Crystal record: TiPtAu (I4mm)

The starting structure is a calculated one from the Alexandria database (agm003154792).

PBEsol: plane-wave DFT (our DFT code), gave the structure
HSE06: hybrid DFT (our DFT code), at the PBEsol geometry
MACE-MPA-0: machine-learned potential, relaxed for itself
MN15-L: meta-GGA DFT (VASP), at the PBEsol geometry

Computing times, on virtual CPUs of a shared AMD EPYC server
Method | k-points | One run
PBEsol (our DFT code) | 11×11×11 | 21 s on 1 CPU
MN15-L (VASP) | 11×11×11 | not given
r2SCAN (GPAW) | 11×11×11 | not given
HSE06 (our DFT code) | 9×9×9 | 38 s on 4 CPUs
RPA@r2SCAN (VASP) | n/a | not given
MACE-MPA-0 | n/a | under 1 s on 1 CPU
PBEsol+DMFT (w2dynamics) | 18×18×18 | not given
One run is the wall time to compute the 3-atom cell from scratch, at fixed geometry with those k-points, plus any analysis of its bands, orbitals and charges, which differs between methods. The RPA's time for a cell covers about twenty starts of its program, on the primitive cell and several k-meshes, which count as one run. DMFT's k-points and times are for primitive cells, which can have fewer atoms, and one run covers its bands and all the iterations of its loop.

The Fermi velocity is from interpolated bands, which at times puts it 10 to 20% too low. HSE06 tends to make a metal's bands too wide and its moments too large, so a GGA is often nearer to measurement. MN15-L is a nonseparable meta-GGA of the Minnesota family, fitted mostly to molecules. The density of states is a broadened average over interpolated bands, and can be 20% or more from the value at the Fermi level itself.

Property | Method and value
Formation energy (eV/atom) | PBEsol gives −0.738, MACE-MPA-0 gives −0.704
Volume per atom (Å³) | PBEsol gives 15.81, MACE-MPA-0 gives 16.53
Bulk modulus (GPa) | PBEsol gives 202, MACE-MPA-0 gives 177
Density of states at E_F (states/eV per atom) | PBEsol gives 0.47, HSE06 gives 0.30, MN15-L gives 0.42
Shear modulus (GPa) | PBEsol gives 59, MACE-MPA-0 gives 61
Highest phonon at Γ (cm⁻¹) | PBEsol gives 225, MACE-MPA-0 gives 216
Mean Fermi velocity (10⁵ m/s) | PBEsol gives 4.0, HSE06 gives 5.8, MN15-L gives 4.4

It has no band gap in PBEsol. It has none in HSE06 either. The force field EAM has no result, as its cell changes shape by over a third as it relaxes. Dynamical mean-field theory (PBEsol+DMFT in w2dynamics; U = 3.7 eV and J = 0.57 eV on Ti d) describes the paramagnet at 600 K. Such results depend on U and J. The paramagnet is a Fermi liquid. It has a mass enhancement of 1.1 and no large unscreened d moment.

At 0 K, PBEsol finds no imaginary vibration at the zone centre. The RPA's numerical error is about 5 meV per atom in a crystal with a clear gap and 15 in one without, or at times three times that, so it doesn't resolve smaller differences. In RPA@r2SCAN (VASP), at the PBEsol geometry and so with some strain energy, this crystal's formation energy from the elements is −0.731 eV/atom.

The crystal is tetragonal, I4mm (No. 107), with a = 3.338 Å, c = 8.513 Å. Its sites are Ti 2a (0, 0, 0.999); Pt 2a (0, 0, 0.646); Au 2a (0, 0, 0.326).